Relaxed structures: Al4CO4

In Al4CO4, one C atom in 6 was replaced by P, Ge or As. All runs used one cell of 54 atoms, in which the atoms and the lattice relaxed.

Al4CO4 (Cmc21), relaxed in r2SCAN:
{"group": "Cmc2_1", "cell": {"a": 5.738, "b": 8.538, "c": 9.095}, "sites": [["Al", "4a", 0, 0.0619, 0.9992], ["Al", "4a", 0, 0.3986, 0.9188], ["Al", "8b", 0.2288, 0.3359, 0.2088], ["C", "4a", 0, 0.1952, 0.8245], ["O", "4a", 0, 0.1952, 0.1545], ["O", "4a", 0, 0.4418, 0.2984], ["O", "8b", 0.2449, 0.0652, 0.5331]]}

P substituting for C in Al4CO4 (Cmc21), 1 in 6, relaxed in r2SCAN:
54
Lattice="0 8.5957 -0.0272 0 -0.0289 9.2339 8.7137 -4.2978 0.0136" pbc="T T T"
Al 5.809 -0.533 0.033
Al 0 8.062 0.005
Al 2.905 3.762 0.071
Al 2.905 0.85 0.709
Al 8.657 0.847 0.815
Al 5.865 5.145 0.802
C 5.813 -1.682 1.627
C 2.905 2.583 1.643
C 8.71 2.616 1.613
O 2.905 -0.522 1.806
O 8.684 -0.537 1.882
O 5.839 3.761 1.868
Al 4.232 -1.41 2.629
Al 1.279 2.799 2.645
Al 4.53 2.799 2.645
Al 1.577 7.186 2.602
Al 7.355 -1.42 2.713
Al 7.167 2.878 2.699
O 2.905 5.971 3.082
O 8.651 -2.643 3.19
O 5.871 1.655 3.176
O 1.427 -0.468 4.197
O 4.382 -0.468 4.197
O 1.436 3.683 4.245
O 4.373 3.683 4.245
O 7.227 -0.579 4.325
O 7.296 3.719 4.312
Al 2.905 4.674 4.312
Al 8.681 -3.757 4.614
Al 5.842 0.54 4.601
Al 2.905 -0.526 5.171
Al 8.695 -0.885 5.369
Al 5.828 3.413 5.356
C 0.027 1.662 6.217
C 5.782 1.662 6.217
P 2.905 6.023 6.19
O 2.905 0.636 6.433
O 8.633 0.44 6.537
O 5.89 4.738 6.523
Al 1.57 1.446 7.325
Al 4.239 1.446 7.325
Al 7.29 1.377 7.339
Al 7.232 -2.921 7.352
Al 1.13 5.615 7.47
Al 4.679 5.615 7.47
O 5.908 -1.734 7.878
O 2.905 2.62 7.874
O 8.615 2.564 7.865
O 1.43 0.511 8.891
O 4.38 0.511 8.891
O 7.318 4.835 8.946
O 7.205 0.537 8.96
O 1.445 4.789 9.006
O 4.364 4.789 9.006

P substituting for C in Al4CO4 (Cmc21), 1 in 6, relaxed in PBEsol:
54
Lattice="0 8.6064 -0.0269 0 -0.0285 9.2573 8.7505 -4.3032 0.0134" pbc="T T T"
Al 5.833 -0.533 0.037
Al 0.001 8.073 0.01
Al 2.917 3.767 0.076
Al 2.917 0.857 0.706
Al 8.694 0.853 0.813
Al 5.89 5.156 0.799
C 5.838 -1.682 1.632
C 2.917 2.589 1.65
C 8.746 2.621 1.619
O 2.917 -0.523 1.806
O 8.721 -0.54 1.881
O 5.864 3.763 1.868
Al 4.25 -1.409 2.635
Al 1.583 7.197 2.608
Al 7.385 -1.42 2.72
Al 1.285 2.802 2.651
Al 4.549 2.802 2.651
Al 7.199 2.884 2.706
O 2.917 5.984 3.096
O 8.686 -2.646 3.199
O 5.898 1.657 3.185
O 1.43 -0.469 4.208
O 4.404 -0.469 4.208
O 7.255 -0.582 4.339
O 1.441 3.686 4.257
O 4.393 3.686 4.257
O 7.329 3.721 4.326
Al 2.917 4.675 4.323
Al 8.717 -3.762 4.631
Al 5.867 0.541 4.618
Al 2.917 -0.53 5.178
Al 8.732 -0.89 5.379
Al 5.852 3.413 5.366
C 0.028 1.663 6.234
C 5.806 1.663 6.234
P 2.917 6.027 6.202
O 2.917 0.636 6.448
O 8.668 0.443 6.548
O 5.916 4.746 6.534
Al 1.576 1.447 7.344
Al 4.258 1.447 7.344
Al 7.263 -2.924 7.37
Al 7.321 1.379 7.357
Al 1.137 5.62 7.487
Al 4.697 5.62 7.487
O 5.932 -1.735 7.898
O 2.917 2.621 7.898
O 8.652 2.568 7.885
O 1.433 0.513 8.916
O 4.401 0.513 8.916
O 7.234 0.54 8.984
O 1.453 4.796 9.032
O 4.38 4.796 9.032
O 7.35 4.843 8.97

P substituting for C in Al4CO4 (Cmc21), 1 in 6, relaxed in r2SCAN+rVV10:
54
Lattice="0 8.5629 -0.0264 0 -0.028 9.2181 8.7112 -4.2814 0.0132" pbc="T T T"
Al 5.807 -0.523 0.035
Al 0 8.04 0.008
Al 2.904 3.756 0.073
Al 2.904 0.847 0.709
Al 8.655 0.844 0.815
Al 5.864 5.126 0.802
C 5.811 -1.673 1.624
C 2.904 2.576 1.641
C 8.707 2.609 1.611
O 2.904 -0.523 1.804
O 8.681 -0.54 1.878
O 5.837 3.742 1.864
Al 4.23 -1.411 2.624
Al 1.277 2.779 2.639
Al 4.53 2.779 2.639
Al 1.577 7.152 2.598
Al 7.353 -1.422 2.709
Al 7.166 2.859 2.695
O 2.904 5.936 3.07
O 8.647 -2.647 3.177
O 5.871 1.635 3.164
O 1.427 -0.472 4.191
O 4.38 -0.472 4.191
O 1.434 3.661 4.238
O 4.374 3.661 4.238
O 7.226 -0.584 4.32
O 7.293 3.698 4.307
Al 2.904 4.646 4.303
Al 8.678 -3.751 4.608
Al 5.84 0.531 4.595
Al 2.904 -0.523 5.163
Al 5.825 3.401 5.348
Al 8.693 -0.881 5.362
C 0.028 1.654 6.207
C 5.78 1.654 6.207
P 2.904 5.995 6.177
O 2.904 0.637 6.424
O 8.63 0.443 6.526
O 5.888 4.724 6.513
Al 7.23 -2.901 7.34
Al 1.57 1.449 7.313
Al 4.237 1.449 7.313
Al 7.288 1.38 7.326
Al 1.13 5.605 7.457
Al 4.678 5.605 7.457
O 8.611 2.57 7.845
O 5.908 -1.712 7.858
O 2.904 2.625 7.856
O 1.43 0.516 8.879
O 4.378 0.516 8.879
O 7.204 0.544 8.947
O 7.315 4.825 8.934
O 1.444 4.778 8.992
O 4.364 4.778 8.992

Ge substituting for C in Al4CO4 (Cmc21), 1 in 6, relaxed in r2SCAN:
54
Lattice="0 8.6109 -0.0308 0 -0.0328 9.2432 8.7198 -4.3055 0.0154" pbc="T T T"
Al 5.805 -0.559 0.036
Al 0.009 8.052 0.005
Al 2.907 3.773 0.081
Al 2.907 0.855 0.672
Al 8.649 0.852 0.82
Al 5.884 5.158 0.804
C 5.816 -1.689 1.643
C 8.717 2.617 1.628
O 2.907 -0.538 1.746
C 2.907 2.57 1.65
O 8.68 -0.529 1.891
O 5.853 3.776 1.875
Al 4.218 -1.405 2.614
Al 1.276 2.819 2.65
Al 4.538 2.819 2.65
Al 1.595 7.206 2.583
Al 7.356 -1.403 2.722
Al 7.177 2.903 2.707
O 2.907 5.967 3.03
O 8.639 -2.63 3.192
O 5.894 1.675 3.176
O 1.445 -0.396 4.128
O 4.368 -0.396 4.128
O 1.431 3.686 4.237
O 4.382 3.686 4.237
O 7.225 -0.572 4.336
O 7.308 3.733 4.32
Al 2.907 4.713 4.359
Al 8.697 -3.754 4.61
Al 5.836 0.551 4.594
Al 2.907 -0.502 5.151
Al 8.705 -0.889 5.38
Al 5.829 3.417 5.364
C 0.025 1.66 6.222
C 5.789 1.66 6.222
Ge 2.907 6.099 6.23
O 2.907 0.761 6.328
O 8.586 0.384 6.591
O 5.947 4.689 6.576
Al 1.581 1.438 7.307
Al 4.233 1.438 7.307
Al 7.257 -2.959 7.382
Al 7.276 1.346 7.366
Al 1.117 5.589 7.484
Al 4.696 5.589 7.484
O 5.96 -1.786 7.934
O 8.573 2.519 7.919
O 2.907 2.582 7.937
O 1.429 0.489 8.869
O 4.384 0.489 8.869
O 7.176 0.533 9.003
O 1.415 4.752 9.044
O 4.398 4.752 9.044
O 7.357 4.839 8.988

Ge substituting for C in Al4CO4 (Cmc21), 1 in 6, relaxed in PBEsol:
54
Lattice="0 8.6239 -0.0288 0 -0.0306 9.2674 8.7531 -4.3119 0.0144" pbc="T T T"
Al 5.826 -0.56 0.04
Al 0.009 8.064 0.011
Al 2.918 3.781 0.089
Al 2.918 0.865 0.668
Al 8.681 0.858 0.817
Al 5.908 5.17 0.803
C 5.838 -1.689 1.648
C 8.751 2.623 1.633
O 2.918 -0.535 1.748
C 2.918 2.577 1.658
O 8.713 -0.53 1.893
O 5.876 3.782 1.878
Al 4.235 -1.405 2.619
Al 1.601 7.219 2.59
Al 7.382 -1.401 2.73
Al 1.28 2.822 2.656
Al 4.555 2.822 2.656
Al 7.206 2.911 2.715
O 2.918 5.978 3.036
O 8.669 -2.633 3.201
O 5.919 1.679 3.187
O 1.448 -0.395 4.137
O 4.388 -0.395 4.137
O 1.437 3.689 4.249
O 4.399 3.689 4.249
O 7.251 -0.573 4.35
O 7.338 3.739 4.336
Al 2.918 4.717 4.368
Al 8.729 -3.759 4.626
Al 5.859 0.553 4.611
Al 2.918 -0.5 5.159
Al 8.738 -0.892 5.389
Al 5.85 3.419 5.375
C 0.026 1.662 6.239
C 5.81 1.662 6.239
Ge 2.918 6.108 6.242
O 2.918 0.768 6.342
O 8.617 0.385 6.606
O 5.971 4.697 6.592
Al 1.585 1.441 7.328
Al 4.251 1.441 7.328
Al 7.286 -2.963 7.4
Al 7.302 1.349 7.386
Al 1.123 5.596 7.505
Al 4.712 5.596 7.505
O 8.607 2.523 7.942
O 5.982 -1.789 7.956
O 2.918 2.583 7.966
O 1.432 0.493 8.894
O 4.403 0.493 8.894
O 7.201 0.538 9.028
O 7.388 4.85 9.013
O 1.422 4.762 9.073
O 4.413 4.762 9.073

Ge substituting for C in Al4CO4 (Cmc21), 1 in 6, relaxed in r2SCAN+rVV10:
54
Lattice="0 8.5789 -0.0307 0 -0.0326 9.2271 8.7185 -4.2895 0.0153" pbc="T T T"
Al 5.803 -0.55 0.038
Al 0.009 8.029 0.008
Al 2.906 3.767 0.085
Al 2.906 0.852 0.67
Al 8.647 0.849 0.82
Al 5.883 5.138 0.804
C 5.815 -1.681 1.642
C 2.906 2.56 1.65
C 8.716 2.609 1.626
O 2.906 -0.543 1.739
O 8.679 -0.533 1.886
O 5.852 3.757 1.871
Al 4.217 -1.406 2.609
Al 1.274 2.798 2.644
Al 4.538 2.798 2.644
Al 1.595 7.173 2.578
Al 7.355 -1.404 2.718
Al 7.176 2.886 2.703
O 2.906 5.932 3.019
O 8.635 -2.633 3.181
O 5.895 1.656 3.165
O 1.447 -0.398 4.119
O 4.366 -0.398 4.119
O 1.429 3.666 4.23
O 4.383 3.666 4.23
O 7.225 -0.577 4.331
O 7.306 3.713 4.315
Al 2.906 4.686 4.35
Al 8.695 -3.748 4.604
Al 5.835 0.542 4.589
Al 2.906 -0.497 5.141
Al 8.704 -0.885 5.372
Al 5.827 3.404 5.356
C 0.025 1.652 6.212
C 5.787 1.652 6.212
Ge 2.906 6.075 6.218
O 2.906 0.769 6.313
O 8.584 0.386 6.581
O 5.946 4.675 6.566
Al 1.581 1.441 7.294
Al 4.232 1.441 7.294
Al 7.256 -2.942 7.37
Al 7.275 1.348 7.354
Al 1.116 5.576 7.471
Al 4.696 5.576 7.471
O 5.96 -1.767 7.915
O 8.571 2.523 7.9
O 2.906 2.584 7.921
O 1.43 0.493 8.854
O 4.382 0.493 8.854
O 7.174 0.539 8.99
O 1.414 4.741 9.03
O 4.398 4.741 9.03
O 7.356 4.829 8.975

As substituting for C in Al4CO4 (Cmc21), 1 in 6, relaxed in r2SCAN:
54
Lattice="0 8.6097 -0.0333 0 -0.0353 9.2547 8.729 -4.3048 0.0166" pbc="T T T"
Al 5.818 -0.54 0.035
Al 0.002 8.07 0.002
Al 2.91 3.767 0.084
Al 2.91 0.848 0.7
Al 8.662 0.845 0.828
Al 5.886 5.15 0.811
C 5.824 -1.686 1.633
C 8.725 2.619 1.616
C 2.91 2.579 1.652
O 2.91 -0.53 1.792
O 8.693 -0.542 1.89
O 5.855 3.762 1.874
Al 4.237 -1.412 2.624
Al 1.273 2.794 2.645
Al 4.547 2.794 2.645
Al 1.583 7.198 2.591
Al 7.363 -1.421 2.723
Al 7.185 2.884 2.707
O 2.91 5.977 3.064
O 8.654 -2.646 3.198
O 5.895 1.658 3.182
O 1.432 -0.441 4.177
O 4.387 -0.441 4.177
O 1.432 3.681 4.243
O 4.387 3.681 4.243
O 7.238 -0.582 4.338
O 7.311 3.723 4.321
Al 2.91 4.664 4.283
Al 8.691 -3.761 4.623
Al 5.857 0.544 4.606
Al 2.91 -0.463 5.146
Al 8.708 -0.891 5.382
Al 5.84 3.414 5.366
C 0.03 1.661 6.228
C 5.789 1.661 6.228
As 2.91 6.058 6.199
O 2.91 0.677 6.425
O 5.921 4.725 6.55
O 8.628 0.42 6.566
Al 1.573 1.451 7.342
Al 4.246 1.451 7.342
Al 7.26 -2.937 7.379
Al 7.288 1.368 7.362
Al 1.104 5.596 7.508
Al 4.715 5.596 7.508
O 5.936 -1.757 7.913
O 8.612 2.548 7.896
O 2.91 2.616 7.913
O 1.433 0.498 8.901
O 4.386 0.498 8.901
O 7.21 0.53 8.988
O 1.438 4.778 9.042
O 4.381 4.778 9.042
O 7.339 4.835 8.972

As substituting for C in Al4CO4 (Cmc21), 1 in 6, relaxed in PBEsol:
54
Lattice="0 8.6191 -0.0332 0 -0.0351 9.2776 8.7667 -4.3095 0.0166" pbc="T T T"
Al 5.842 -0.539 0.04
Al 0.003 8.08 0.007
Al 2.922 3.774 0.091
Al 2.922 0.857 0.696
Al 8.699 0.85 0.825
Al 5.912 5.16 0.809
C 5.849 -1.686 1.638
C 8.762 2.624 1.622
C 2.922 2.585 1.661
O 2.922 -0.53 1.791
O 8.73 -0.546 1.89
O 5.881 3.764 1.874
Al 4.255 -1.411 2.629
Al 1.589 7.208 2.595
Al 7.393 -1.42 2.73
Al 1.278 2.795 2.651
Al 4.567 2.795 2.651
Al 7.218 2.89 2.714
O 2.922 5.987 3.074
O 8.688 -2.651 3.206
O 5.924 1.659 3.19
O 1.435 -0.442 4.187
O 4.41 -0.442 4.187
O 1.437 3.681 4.255
O 4.408 3.681 4.255
O 7.345 3.724 4.336
Al 2.922 4.662 4.289
O 7.266 -0.586 4.352
Al 8.728 -3.765 4.639
Al 5.883 0.544 4.623
Al 2.922 -0.464 5.152
Al 8.746 -0.897 5.392
Al 5.866 3.413 5.375
C 0.031 1.661 6.246
C 5.814 1.661 6.246
As 2.922 6.061 6.207
O 2.922 0.681 6.439
O 8.664 0.422 6.578
O 5.948 4.732 6.561
Al 7.292 -2.941 7.397
Al 7.319 1.369 7.381
Al 1.578 1.454 7.361
Al 4.266 1.454 7.361
Al 1.112 5.6 7.525
Al 4.733 5.6 7.525
O 5.961 -1.758 7.933
O 2.922 2.617 7.938
O 8.65 2.552 7.917
O 1.437 0.502 8.926
O 4.408 0.502 8.926
O 7.239 0.533 9.012
O 7.373 4.843 8.996
O 1.446 4.783 9.068
O 4.398 4.783 9.068

As substituting for C in Al4CO4 (Cmc21), 1 in 6, relaxed in r2SCAN+rVV10:
54
Lattice="0 8.5764 -0.0329 0 -0.0348 9.2379 8.7268 -4.2882 0.0165" pbc="T T T"
Al 5.816 -0.53 0.037
Al 0.002 8.047 0.004
Al 2.909 3.762 0.087
Al 2.909 0.846 0.7
Al 8.66 0.842 0.827
Al 5.885 5.13 0.811
C 5.822 -1.677 1.63
C 8.722 2.611 1.614
C 2.909 2.571 1.651
O 2.909 -0.532 1.788
O 8.691 -0.545 1.886
O 5.854 3.743 1.87
Al 4.235 -1.413 2.619
Al 1.271 2.773 2.639
Al 4.547 2.773 2.639
Al 1.583 7.163 2.586
Al 7.361 -1.423 2.719
Al 7.184 2.866 2.702
O 2.909 5.941 3.051
O 8.65 -2.651 3.186
O 5.895 1.637 3.169
O 1.432 -0.446 4.17
O 4.385 -0.446 4.17
O 1.43 3.659 4.237
O 4.388 3.659 4.237
O 7.237 -0.587 4.332
O 7.308 3.701 4.316
Al 2.909 4.635 4.273
Al 8.689 -3.754 4.617
Al 5.856 0.534 4.6
Al 2.909 -0.46 5.137
Al 8.707 -0.887 5.374
Al 5.838 3.401 5.357
C 0.031 1.652 6.217
C 5.787 1.652 6.217
As 2.909 6.03 6.184
O 2.909 0.679 6.415
O 5.919 4.711 6.539
O 8.626 0.422 6.555
Al 7.287 1.371 7.349
Al 1.573 1.454 7.329
Al 4.245 1.454 7.329
Al 7.258 -2.918 7.365
Al 1.104 5.585 7.494
Al 4.714 5.585 7.494
O 5.935 -1.735 7.892
O 2.909 2.62 7.894
O 8.609 2.553 7.876
O 1.434 0.503 8.887
O 4.384 0.503 8.887
O 7.208 0.536 8.975
O 1.438 4.768 9.028
O 4.38 4.768 9.028
O 7.336 4.825 8.958
